Computed properties of Sr2Cu2SiGe (P-6m2)

Sr2Cu2SiGe was modelled from Ca2Zn2SiGe (P-6m2) by replacing Zn by Cu, then replacing Ca by Sr.

Structure relaxed by PBEsol in our DFT code. Relaxed separately: the hybrid HSE06 (our DFT code), the machine-learned potential SevenNet-0 and r2SCAN (our DFT code).

Computing times, on virtual CPUs of a shared AMD EPYC server
Method | k-points | One run
PBEsol (our DFT code) | 10×10×4 | 38 s on 1 CPU
r2SCAN (our DFT code) | 10×10×4 | 34 s on 1 CPU
mBEEF (VASP) | 10×10×4 | not given
HSE06 (our DFT code) | 8×8×3 | 47 s on 4 CPUs
HISS (our DFT code) | 8×8×3 | 42 s on 4 CPUs
SevenNet-0 | n/a | under 1 s on 1 CPU
One run is the wall time to compute the 6-atom cell from scratch, at fixed geometry with those k-points, plus any analysis of its bands, orbitals and charges, which differs between methods.

HSE06 tends to make a metal's bands too wide and its moments too large, so a GGA is often nearer to measurement. The density of states is a broadened average over interpolated bands, and can be 20% or more from the value at the Fermi level itself.

Property | PBEsol | HSE06 | SevenNet-0 | r2SCAN
Formation energy (eV/atom) | −0.383 | −0.365 | −0.378 | −0.426
Volume per atom (Å³) | 22.38 | 23.42 | 23.29 | 23.02
Bulk modulus (GPa) | 61 | 56 | 51 | 61
Density of states at E_F (states/eV per atom) | 0.75 | 0.44 | n/a | 0.69
Shear modulus (GPa) | 30 | 14 | 17 | 30
Debye temperature from elasticity (K) | 288 | 203 | 219 | 291
Highest phonon at Γ (cm⁻¹) | 297 | 278 | 261 | 291

It has no band gap in PBEsol, and the states at the Fermi level are mainly Si p and Ge p. It has none in HSE06 or HISS either.

At 0 K, PBEsol finds no imaginary vibration at the zone centre.

The crystal is hexagonal (P-6m2). Its primitive cell in extended XYZ format, in Å:
6
Lattice="4.0975 0 0 -2.0487 3.5485 0 0 0 9.2337" pbc="T T T"
Si 2.049 1.183 0
Sr 0 0 2.29
Sr 0 0 6.944
Cu 0 2.366 0
Cu 2.049 1.183 4.617
Ge 0 2.366 4.617